Relaxed structures: UCdO4

Films of UCdO4 with (010) faces were cut to different thicknesses. Each has the bulk's composition, and bare surfaces. The in-plane lattice was held at the bulk's, and all atoms relaxed.

UCdO4 (Cmmm), relaxed in HSE06:
{"group": "Cmmm", "cell": {"a": 6.878, "b": 7.054, "c": 3.511}, "sites": [["Cd", "2c", 0, 0.5, 0.5], ["O", "4g", 0.2224, 0.5, 0], ["O", "4j", 0, 0.1805, 0.5], ["U", "2a", 0, 0, 0]]}

UCdO4 (Cmmm), relaxed in LDA+SOC:
{"group": "Cmmm", "cell": {"a": 6.782, "b": 6.947, "c": 3.473}, "sites": [["Cd", "2c", 0, 0.5, 0.5], ["O", "4g", 0.2132, 0.5, 0], ["O", "4j", 0, 0.179, 0.5], ["U", "2a", 0, 0, 0]]}

The (010) surface of UCdO4 (Cmmm), 3.5 Å film, relaxed in HSE06:
6
Lattice="3.5128 0 0 0 6.881 0 0 0 15.5161" pbc="T T F"
O 1.756 3.441 6.552
Cd 1.756 0 7.758
O 0 1.41 7.758
U 0 3.441 7.758
O 0 5.471 7.758
O 1.756 3.441 8.964

The (010) surface of UCdO4 (Cmmm), 3.5 Å film, relaxed in PBEsol:
6
Lattice="3.5001 0 0 0 6.8637 0 0 0 15.5161" pbc="T T F"
O 1.75 3.432 6.547
Cd 1.75 0 7.758
O 0 1.382 7.758
U 0 3.432 7.758
O 0 5.482 7.758
O 1.75 3.432 8.969

The (010) surface of UCdO4 (Cmmm), 3.5 Å film, relaxed in r2SCAN:
6
Lattice="3.5264 0 0 0 6.8714 0 0 0 15.5161" pbc="T T F"
O 1.763 3.436 6.541
Cd 1.763 0 7.758
O 0 1.386 7.758
U 0 3.436 7.758
O 0 5.485 7.758
O 1.763 3.436 8.975

The (010) surface of UCdO4 (Cmmm), 7.1 Å film, relaxed in HSE06:
12
Lattice="3.5128 0 0 0 6.881 0 0 0 19.0419" pbc="T T F"
O 1.756 3.441 6.427
O 0 1.475 7.609
U 0 3.441 7.583
O 0 5.406 7.609
Cd 1.756 0 7.917
O 1.756 3.441 8.91
O 1.756 0 10.132
Cd 1.756 3.441 11.125
O 0 1.965 11.433
O 0 4.916 11.433
U 0 0 11.459
O 1.756 0 12.615

The (010) surface of UCdO4 (Cmmm), 7.1 Å film, relaxed in PBEsol:
12
Lattice="3.5001 0 0 0 6.8637 0 0 0 19.0419" pbc="T T F"
O 1.75 3.432 6.44
O 0 1.434 7.623
U 0 3.432 7.605
O 0 5.43 7.623
Cd 1.75 0 7.898
O 1.75 3.432 8.912
O 1.75 0 10.129
Cd 1.75 3.432 11.143
U 0 0 11.437
O 0 1.998 11.419
O 0 4.866 11.419
O 1.75 0 12.602

The (010) surface of UCdO4 (Cmmm), 7.1 Å film, relaxed in r2SCAN:
12
Lattice="3.5264 0 0 0 6.8714 0 0 0 19.0419" pbc="T T F"
O 1.763 3.436 6.427
O 0 1.442 7.62
U 0 3.436 7.597
O 0 5.429 7.62
Cd 1.763 0 7.895
O 1.763 3.436 8.918
O 1.763 0 10.124
Cd 1.763 3.436 11.147
U 0 0 11.445
O 0 1.993 11.422
O 0 4.878 11.422
O 1.763 0 12.615

The (010) surface of UCdO4 (Cmmm), 10.6 Å film, relaxed in HSE06:
18
Lattice="3.5128 0 0 0 6.881 0 0 0 22.5676" pbc="T T F"
O 1.756 3.441 6.511
O 0 1.47 7.621
O 0 5.411 7.621
U 0 3.441 7.669
Cd 1.756 0 7.804
O 1.756 3.441 8.994
O 1.756 0 10.02
U 0 0 11.284
O 0 1.906 11.284
Cd 1.756 3.441 11.284
O 0 4.975 11.284
O 1.756 0 12.548
O 1.756 3.441 13.574
Cd 1.756 0 14.764
O 0 1.47 14.947
U 0 3.441 14.898
O 0 5.411 14.947
O 1.756 3.441 16.056

The (010) surface of UCdO4 (Cmmm), 10.6 Å film, relaxed in PBEsol:
18
Lattice="3.5001 0 0 0 6.8637 0 0 0 22.5676" pbc="T T F"
O 1.75 3.432 6.518
O 0 1.429 7.628
O 0 5.435 7.628
U 0 3.432 7.685
Cd 1.75 0 7.796
O 1.75 3.432 8.99
O 1.75 0 10.031
U 0 0 11.284
O 0 1.949 11.284
Cd 1.75 3.432 11.284
O 0 4.915 11.284
O 1.75 0 12.537
O 1.75 3.432 13.578
Cd 1.75 0 14.772
O 0 1.429 14.94
U 0 3.432 14.883
O 0 5.435 14.94
O 1.75 3.432 16.05

The (010) surface of UCdO4 (Cmmm), 10.6 Å film, relaxed in r2SCAN:
18
Lattice="3.5264 0 0 0 6.8714 0 0 0 22.5676" pbc="T T F"
O 1.763 3.436 6.507
O 0 1.438 7.627
O 0 5.434 7.627
U 0 3.436 7.679
Cd 1.763 0 7.79
O 1.763 3.436 8.997
O 1.763 0 10.02
U 0 0 11.284
O 0 1.94 11.284
Cd 1.763 3.436 11.284
O 0 4.931 11.284
O 1.763 0 12.548
O 1.763 3.436 13.57
Cd 1.763 0 14.778
O 0 1.438 14.941
U 0 3.436 14.888
O 0 5.434 14.941
O 1.763 3.436 16.061

The (010) surface of UCdO4 (Cmmm), 14.1 Å film, relaxed in HSE06:
24
Lattice="3.5128 0 0 0 6.881 0 0 0 26.0933" pbc="T T F"
O 1.756 3.441 6.477
O 0 1.472 7.618
U 0 3.441 7.634
O 0 5.409 7.618
Cd 1.756 0 7.862
O 1.756 3.441 8.959
O 1.756 0 10.076
Cd 1.756 3.441 11.203
O 0 1.907 11.312
O 0 4.974 11.312
U 0 0 11.356
O 1.756 0 12.618
O 1.756 3.441 13.475
U 0 3.441 14.737
O 0 1.533 14.781
O 0 5.348 14.781
Cd 1.756 0 14.89
O 1.756 3.441 16.017
O 1.756 0 17.134
Cd 1.756 3.441 18.232
U 0 0 18.46
O 0 1.968 18.475
O 0 4.913 18.475
O 1.756 0 19.616

The (010) surface of UCdO4 (Cmmm), 14.1 Å film, relaxed in PBEsol:
24
Lattice="3.5001 0 0 0 6.8637 0 0 0 26.0933" pbc="T T F"
O 1.75 3.432 6.482
O 0 1.431 7.627
U 0 3.432 7.648
O 0 5.433 7.627
Cd 1.75 0 7.847
O 1.75 3.432 8.953
O 1.75 0 10.083
Cd 1.75 3.432 11.21
O 0 1.952 11.306
O 0 4.911 11.306
U 0 0 11.35
O 1.75 0 12.597
O 1.75 3.432 13.496
U 0 3.432 14.743
O 0 1.48 14.787
O 0 5.384 14.787
Cd 1.75 0 14.883
O 1.75 3.432 16.01
O 1.75 0 17.14
Cd 1.75 3.432 18.247
U 0 0 18.445
O 0 2.001 18.467
O 0 4.863 18.467
O 1.75 0 19.611

The (010) surface of UCdO4 (Cmmm), 14.1 Å film, relaxed in r2SCAN:
24
Lattice="3.5264 0 0 0 6.8714 0 0 0 26.0933" pbc="T T F"
O 1.763 3.436 6.468
O 0 1.44 7.622
U 0 3.436 7.639
O 0 5.432 7.622
Cd 1.763 0 7.839
O 1.763 3.436 8.958
O 1.763 0 10.071
Cd 1.763 3.436 11.208
O 0 1.943 11.307
O 0 4.929 11.307
U 0 0 11.35
O 1.763 0 12.61
O 1.763 3.436 13.484
U 0 3.436 14.743
O 0 1.493 14.786
O 0 5.378 14.786
Cd 1.763 0 14.885
O 1.763 3.436 16.022
O 1.763 0 17.136
Cd 1.763 3.436 18.254
U 0 0 18.454
O 0 1.996 18.471
O 0 4.875 18.471
O 1.763 0 19.626

The (010) surface of UCdO4 (Cmmm), 14.1 Å film, relaxed in LDA+SOC:
24
Lattice="3.4727 0 0 0 6.7828 0 0 0 26.0933" pbc="T T F"
O 1.736 3.391 6.576
O 0 1.402 7.715
U 0 3.391 7.732
O 0 5.381 7.715
Cd 1.736 0 7.916
O 1.736 3.391 9.02
O 1.736 0 10.123
Cd 1.736 3.391 11.238
O 0 1.943 11.335
O 0 4.839 11.335
U 0 0 11.377
O 1.736 0 12.609
O 1.736 3.391 13.484
U 0 3.391 14.717
O 0 1.448 14.758
O 0 5.335 14.758
Cd 1.736 0 14.856
O 1.736 3.391 15.97
O 1.736 0 17.073
Cd 1.736 3.391 18.177
U 0 0 18.362
O 0 1.989 18.379
O 0 4.794 18.379
O 1.736 0 19.518
